Relaxed structures: TlGaSSe

One point defect at a time was put into a sheet of TlGaSSe: Tl-on-Ga antisite; Se vacancy; S-on-Se antisite. The perfect cell has 36 atoms. Its lattice was held, and the atoms relaxed.

A neutral Tl-on-Ga antisite in a sheet of TlGaSSe, 36-atom cell, relaxed in PBE (VASP):
36
Lattice="11.6799 0 0 -5.84 10.1151 0 0 0 18.0791" pbc="T T F"
Se -0.291 2.416 6.256
Se 4.184 2.416 6.256
Se -3.893 8.655 6.256
Tl 1.947 1.124 6.451
Se 1.947 5.591 6.507
Se -0.025 9.006 6.507
Se 3.918 9.006 6.507
Se 7.787 2.225 6.554
Se -1.927 5.631 6.554
Se 5.82 5.631 6.554
Tl 7.787 4.496 7.996
Tl 1.947 7.867 7.965
Tl 5.831 1.098 8.055
Tl 9.742 1.098 8.055
Tl 0.027 4.501 8.055
Tl 3.866 4.501 8.055
Tl -1.928 7.888 8.055
Tl 5.822 7.888 8.055
Tl 1.947 1.124 9.992
Ga 1.947 7.867 10.636
Ga 5.811 1.192 10.726
Ga 9.763 1.192 10.726
Ga -0.044 4.436 10.726
Ga 3.938 4.436 10.726
Ga 7.787 4.496 10.65
Ga -2.02 7.859 10.726
Ga 5.913 7.859 10.726
S 7.787 2.242 11.601
S -1.941 5.623 11.601
S 1.947 5.602 11.574
S 5.835 5.623 11.601
S -0.016 9 11.574
S 3.909 9 11.574
S -0.144 2.331 11.715
S 4.038 2.331 11.715
S -3.893 8.825 11.715

A neutral Se vacancy in a sheet of TlGaSSe, 36-atom cell, relaxed in PBE (VASP):
35
Lattice="11.6799 0 0 -5.84 10.1151 0 0 0 18.0791" pbc="T T F"
Se -0.013 9.011 6.413
Se 3.798 2.276 6.493
Se 7.855 2.276 6.493
Se -1.913 5.561 6.451
Se 1.886 5.561 6.451
Se 5.827 5.632 6.45
Se -3.936 9.089 6.5
Se 3.909 9.089 6.5
Tl -0.013 3.751 7.436
Tl 5.827 1.129 7.915
Tl -1.913 7.83 7.929
Tl 1.886 7.83 7.929
Tl 3.868 4.554 7.974
Tl 7.785 4.554 7.974
Tl 5.827 7.865 7.953
Tl 1.957 1.136 8.093
Tl 9.696 1.136 8.093
Ga -0.013 4.567 10.305
Ga 5.827 1.143 10.594
Ga 3.867 4.586 10.636
Ga 7.786 4.586 10.636
Ga -1.985 7.857 10.609
Ga 1.958 7.857 10.609
Ga 5.827 7.879 10.618
Ga 1.859 1.158 10.779
Ga 9.794 1.158 10.779
S 3.876 2.286 11.55
S 7.777 2.286 11.55
S -0.013 9.008 11.523
S -2.034 5.705 11.597
S 2.008 5.705 11.597
S 5.827 5.651 11.592
S -3.907 9.004 11.571
S 3.88 9.004 11.571
S -0.013 2.213 11.706

A neutral S-on-Se antisite in a sheet of TlGaSSe, 36-atom cell, relaxed in PBE (VASP):
36
Lattice="11.6799 0 0 -5.84 10.1151 0 0 0 18.0791" pbc="T T F"
Se 3.875 2.25 6.449
Se 7.805 2.25 6.449
Se -1.94 5.603 6.449
Se 1.94 5.603 6.449
Se -3.905 9.006 6.449
Se 0 8.991 6.442
Se 3.905 9.006 6.449
Se 5.84 5.62 6.452
S 0 2.248 6.651
Tl 1.939 1.128 7.944
Tl 5.84 1.128 7.917
Tl 9.741 1.128 7.944
Tl 0 4.487 7.944
Tl 3.894 4.496 7.936
Tl 7.786 4.496 7.936
Tl -1.951 7.865 7.917
Tl 1.951 7.865 7.917
Tl 5.84 7.867 7.936
Ga 1.946 1.124 10.602
Ga 5.84 1.127 10.582
Ga 9.734 1.124 10.602
Ga 0 4.495 10.602
Ga 3.893 4.495 10.597
Ga 7.787 4.495 10.597
Ga -1.949 7.866 10.582
Ga 1.949 7.866 10.582
Ga 5.84 7.868 10.597
S 0 8.991 11.541
S 0 2.248 11.569
S 3.897 2.248 11.559
S 7.783 2.248 11.559
S -1.949 5.623 11.559
S 1.949 5.623 11.559
S 5.84 5.62 11.559
S -3.892 8.988 11.559
S 3.892 8.988 11.559
